Computed properties of La3Pt3InGa2 (Amm2)

La3Pt3InGa2 was built from LaPtIn (P-62m) by replacing 66.7% of the In by Ga in an ordered pattern.

r2SCAN: meta-GGA DFT (VASP), gave the structure
PBEsol: plane-wave DFT (VASP), relaxed for itself
PET-MAD-S 1.6: machine-learned potential, relaxed for itself

Computing times, on virtual CPUs of a shared Intel Xeon server
Method | k-points | One run
r2SCAN (VASP) | 5×5×8 | 5.3 min on 4 CPUs
PBEsol (VASP) | 5×5×8 | 4.3 min on 2 CPUs
PET-MAD-S 1.6 | n/a | under 1 s on 1 CPU
One run is the wall time to compute the 9-atom cell from scratch, at fixed geometry with those k-points, plus any analysis of its bands, orbitals and charges, which differs between methods.

The density of states is a broadened average over interpolated bands, and can be 20% or more from the value at the Fermi level itself.

The crystal is orthorhombic (Amm2). Its primitive cell in JSON:
{"lattice_angstrom": [[7.472, -0.079, 0.0], [-3.8044, 6.5895, 0.0], [0.0, 0.0, 4.1393]], "species": ["Ga", "Ga", "In", "La", "La", "La", "Pt", "Pt", "Pt"], "fractional": [[0.7646, 0.7674, 0.0], [0.2354, 0.0028, 0.0], [0.0, 0.2377, 0.0], [0.4258, 0.4219, 0.5], [0.0, 0.5905, 0.5], [0.5742, 0.9961, 0.5], [0.6606, 0.3309, 0.0], [0.3394, 0.6702, 0.0], [0.0, 0.9825, 0.5]]}

At 0 K, PET-MAD-S 1.6 finds no imaginary vibration in a supercell of 18 atoms. Its r2SCAN energy of mixing from LaPtIn and LaPtGa in the P-62m structure is +4 meV/atom.

Formation energy (eV/atom): r2SCAN gives −1.116, PBEsol gives −1.005, PET-MAD-S 1.6 gives −1.101
Volume per atom (Å³): r2SCAN gives 22.51, PBEsol gives 21.70, PET-MAD-S 1.6 gives 22.60
Bulk modulus (GPa): PET-MAD-S 1.6 gives 80
Density of states within 0.4 eV of E_F (states/eV per atom): r2SCAN gives 0.62, PBEsol gives 0.62

It has no band gap in r2SCAN. r2SCAN in the program GPAW has no result, as it didn't converge within the allowed steps.